Relaxed structures: Ca2Ta2O7

In Ca2Ta2O7, one Ta atom in 6 was replaced by Zr or Mo. All runs used one cell of 33 atoms, in which the atoms and the lattice relaxed.

Ca2Ta2O7 (C2/m), relaxed in r2SCAN+D3(BJ)-ATM:
{"group": "C2/m", "cell": {"a": 6.706, "b": 9.646, "c": 5.5, "beta": 100.59}, "sites": [["Ca", "4g", 0, 0.3119, 0], ["O", "2c", 0, 0, 0.5], ["O", "4i", 0.0653, 0.5, 0.2921], ["O", "8j", 0.2271, 0.1597, 0.2065], ["Ta", "4i", 0.2447, 0.5, 0.6085]]}

Zr substituting for Ta in Ca2Ta2O7 (C2/m), 1 in 6, spin-polarized, relaxed in HSE06:
33
Lattice="5.7073 0 5.4791 4.3918 -4.8703 -5.4722 4.3918 4.8703 -5.4722" pbc="T T T"
Zr 10.116 0 -8.725
O 8.199 0 -8.163
Ta 6.417 0 -7.588
O 11.083 0 -6.974
O 6.41 -1.538 -6.578
O 6.41 1.538 -6.578
Ca 7.793 -3.028 -5.509
Ca 7.793 3.028 -5.509
O 5.69 -3.307 -4.439
O 9.07 -1.535 -4.37
O 9.07 1.535 -4.37
O 5.69 3.307 -4.439
O 4.534 0 -3.856
O 11.229 0 -3.827
Ta 9.077 0 -3.363
O 7.239 0 -2.78
Ta 5.429 0 -2.158
O 3.251 0 -1.611
O 9.902 0 -1.619
O 5.447 -1.554 -1.168
O 5.447 1.554 -1.168
O 8.822 -3.319 -1.098
O 8.822 3.319 -1.098
Ca 6.757 -3.044 0.029
Ca 10.054 -1.771 -0.027
Ca 10.054 1.771 -0.027
Ca 6.757 3.044 0.029
O 8.037 -1.523 1.15
O 8.037 1.523 1.15
O 3.543 0 1.651
Ta 8.027 0 2.172
O 6.226 0 2.776
Ta 4.378 0 3.387

Zr substituting for Ta in Ca2Ta2O7 (C2/m), 1 in 6, spin-polarized, relaxed in PBEsol:
33
Lattice="5.7069 0 5.439 4.3719 -4.8404 -5.4115 4.3719 4.8404 -5.4115" pbc="T T T"
Zr 10.087 0 -8.703
O 8.152 0 -8.12
Ta 6.379 0 -7.525
O 11.046 0 -6.91
O 6.392 -1.555 -6.524
O 6.392 1.555 -6.524
Ca 7.744 -3.012 -5.415
Ca 7.744 3.012 -5.415
O 5.712 -3.21 -4.341
O 9.046 -1.539 -4.308
O 9.046 1.539 -4.308
O 5.712 3.21 -4.341
O 4.499 0 -3.824
O 11.192 0 -3.803
Ta 9.049 0 -3.297
O 7.214 0 -2.722
Ta 5.396 0 -2.117
O 3.239 0 -1.567
O 9.895 0 -1.559
O 8.789 -3.279 -1.076
O 5.422 -1.549 -1.114
O 5.422 1.549 -1.114
O 8.789 3.279 -1.076
Ca 6.732 -3.025 0.028
Ca 10.058 -1.788 0.029
Ca 10.058 1.788 0.029
Ca 6.732 3.025 0.028
O 8.019 -1.536 1.152
O 8.019 1.536 1.152
O 3.566 0 1.59
Ta 8.024 0 2.171
O 6.221 0 2.779
Ta 4.356 0 3.347

Zr substituting for Ta in Ca2Ta2O7 (C2/m), 1 in 6, spin-polarized, relaxed in r2SCAN:
33
Lattice="5.7357 0 5.443 4.4067 -4.8514 -5.4289 4.4067 4.8514 -5.4289" pbc="T T T"
Zr 10.152 0 -8.686
O 8.223 0 -8.124
Ta 6.444 0 -7.544
O 11.121 0 -6.928
O 6.428 -1.549 -6.539
O 6.428 1.549 -6.539
Ca 7.819 -3.012 -5.454
Ca 7.819 3.012 -5.454
O 5.742 -3.221 -4.354
O 5.742 3.221 -4.354
O 9.116 -1.541 -4.325
O 9.116 1.541 -4.325
O 4.548 0 -3.838
O 11.275 0 -3.809
Ta 9.109 0 -3.32
O 7.267 0 -2.755
Ta 5.451 0 -2.149
O 3.256 0 -1.581
O 9.942 0 -1.584
O 5.461 -1.558 -1.158
O 5.461 1.558 -1.158
O 8.852 -3.298 -1.085
O 8.852 3.298 -1.085
Ca 6.782 -3.029 0.027
Ca 10.101 -1.769 -0.003
Ca 10.101 1.769 -0.003
Ca 6.782 3.029 0.027
O 8.073 -1.529 1.154
O 8.073 1.529 1.154
O 3.569 0 1.604
Ta 8.051 0 2.174
O 6.246 0 2.765
Ta 4.389 0 3.351

Zr substituting for Ta in Ca2Ta2O7 (C2/m), 1 in 6, spin-polarized, relaxed in r2SCAN+D3(BJ)-ATM:
33
Lattice="5.7468 0 5.4349 4.3995 -4.8217 -5.4044 4.3995 4.8217 -5.4044" pbc="T T T"
Zr 10.144 0 -8.644
O 8.211 0 -8.093
Ta 6.432 0 -7.516
O 11.11 0 -6.89
O 6.418 -1.552 -6.516
O 6.418 1.552 -6.516
Ca 7.815 -2.99 -5.421
Ca 7.815 2.99 -5.421
O 5.746 -3.182 -4.316
O 9.118 -1.54 -4.29
O 9.118 1.54 -4.29
O 5.746 3.182 -4.316
O 4.543 0 -3.824
O 11.275 0 -3.783
Ta 9.108 0 -3.286
O 7.267 0 -2.731
Ta 5.449 0 -2.141
O 3.256 0 -1.564
O 9.946 0 -1.556
O 5.457 -1.558 -1.152
O 5.457 1.558 -1.152
O 8.845 -3.267 -1.078
O 8.845 3.267 -1.078
Ca 6.784 -3.006 0.034
Ca 10.103 -1.765 0.015
Ca 10.103 1.765 0.015
Ca 6.784 3.006 0.034
O 8.08 -1.529 1.171
O 8.08 1.529 1.171
O 3.577 0 1.594
Ta 8.058 0 2.19
O 6.254 0 2.776
Ta 4.392 0 3.339

Mo substituting for Ta in Ca2Ta2O7 (C2/m), 1 in 6, spin-polarized, relaxed in HSE06:
33
Lattice="5.642 0 5.3962 4.3603 -4.8882 -5.409 4.3603 4.8882 -5.409" pbc="T T T"
Mo 10.064 0 -8.768
O 8.223 0 -8.141
Ta 6.448 0 -7.523
O 10.906 0 -7.038
O 6.406 -1.542 -6.515
O 6.406 1.542 -6.515
Ca 7.706 -3.049 -5.421
Ca 7.706 3.049 -5.421
O 8.987 -1.543 -4.305
O 8.987 1.543 -4.305
O 5.64 -3.323 -4.202
O 5.64 3.323 -4.202
O 4.489 0 -3.822
O 11.157 0 -3.822
Ta 9.006 0 -3.31
O 7.179 0 -2.713
Ta 5.368 0 -2.108
O 3.182 0 -1.596
O 9.857 0 -1.59
O 8.721 -3.36 -1.104
O 5.371 -1.532 -1.102
O 5.371 1.532 -1.102
O 8.721 3.36 -1.104
Ca 6.662 -3.059 -0.016
Ca 9.995 -1.814 -0.024
Ca 9.995 1.814 -0.024
Ca 6.662 3.059 -0.016
O 7.955 -1.536 1.078
O 7.955 1.536 1.078
O 3.452 0 1.554
Ta 7.954 0 2.079
O 6.134 0 2.663
Ta 4.319 0 3.295

Mo substituting for Ta in Ca2Ta2O7 (C2/m), 1 in 6, spin-polarized, relaxed in PBEsol:
33
Lattice="5.6371 0 5.3764 4.344 -4.8583 -5.3759 4.344 4.8583 -5.3759" pbc="T T T"
Mo 10.029 0 -8.707
O 8.2 0 -8.089
Ta 6.414 0 -7.475
O 10.869 0 -6.973
O 6.382 -1.553 -6.471
O 6.382 1.553 -6.471
Ca 7.68 -3.037 -5.381
Ca 7.68 3.037 -5.381
O 8.962 -1.55 -4.278
O 8.962 1.55 -4.278
O 5.624 -3.281 -4.179
O 5.624 3.281 -4.179
O 4.475 0 -3.813
O 11.127 0 -3.808
Ta 8.991 0 -3.283
O 7.164 0 -2.683
Ta 5.349 0 -2.089
O 3.176 0 -1.569
O 9.844 0 -1.556
O 8.696 -3.324 -1.081
O 5.355 -1.538 -1.082
O 5.355 1.538 -1.082
O 8.696 3.324 -1.081
Ca 6.647 -3.043 -0.006
Ca 9.975 -1.803 -0.012
Ca 9.975 1.803 -0.012
Ca 6.647 3.043 -0.006
O 7.944 -1.542 1.075
O 7.944 1.542 1.075
O 3.448 0 1.538
Ta 7.95 0 2.078
O 6.127 0 2.656
Ta 4.311 0 3.282

Mo substituting for Ta in Ca2Ta2O7 (C2/m), 1 in 6, spin-polarized, relaxed in r2SCAN:
33
Lattice="5.6697 0 5.3814 4.3739 -4.8658 -5.386 4.3739 4.8658 -5.386" pbc="T T T"
Mo 10.097 0 -8.723
O 8.251 0 -8.108
Ta 6.468 0 -7.501
O 10.944 0 -6.991
O 6.42 -1.548 -6.495
O 6.42 1.548 -6.495
Ca 7.732 -3.035 -5.396
Ca 7.732 3.035 -5.396
O 9.025 -1.549 -4.277
O 9.025 1.549 -4.277
O 5.669 -3.285 -4.179
O 5.669 3.285 -4.179
O 4.507 0 -3.815
O 11.201 0 -3.812
Ta 9.039 0 -3.283
O 7.207 0 -2.696
Ta 5.392 0 -2.105
O 3.19 0 -1.575
O 9.893 0 -1.566
O 8.749 -3.333 -1.096
O 5.386 -1.537 -1.099
O 5.386 1.537 -1.099
O 8.749 3.333 -1.096
Ca 6.689 -3.044 -0.009
Ca 10.036 -1.807 -0.015
Ca 10.036 1.807 -0.015
Ca 6.689 3.044 -0.009
O 7.995 -1.542 1.087
O 7.995 1.542 1.087
O 3.474 0 1.542
Ta 7.987 0 2.088
O 6.162 0 2.66
Ta 4.342 0 3.279

Mo substituting for Ta in Ca2Ta2O7 (C2/m), 1 in 6, spin-polarized, relaxed in r2SCAN+D3(BJ)-ATM:
33
Lattice="5.6705 0 5.3741 4.3666 -4.8426 -5.3704 4.3666 4.8426 -5.3704" pbc="T T T"
Mo 10.084 0 -8.692
O 8.239 0 -8.084
Ta 6.456 0 -7.482
O 10.93 0 -6.962
O 6.408 -1.548 -6.479
O 6.408 1.548 -6.479
Ca 7.722 -3.017 -5.377
Ca 7.722 3.017 -5.377
O 9.019 -1.55 -4.255
O 9.019 1.55 -4.255
O 5.665 -3.261 -4.16
O 5.665 3.261 -4.16
O 4.501 0 -3.807
O 11.191 0 -3.799
Ta 9.031 0 -3.264
O 7.201 0 -2.684
Ta 5.385 0 -2.099
O 3.187 0 -1.565
O 9.887 0 -1.55
O 8.74 -3.31 -1.091
O 5.379 -1.537 -1.096
O 5.379 1.537 -1.096
O 8.74 3.31 -1.091
Ca 6.684 -3.027 -0.004
Ca 10.031 -1.803 -0.006
Ca 10.031 1.803 -0.006
Ca 6.684 3.027 -0.004
O 7.994 -1.542 1.096
O 7.994 1.542 1.096
O 3.473 0 1.537
Ta 7.985 0 2.094
O 6.16 0 2.658
Ta 4.342 0 3.271
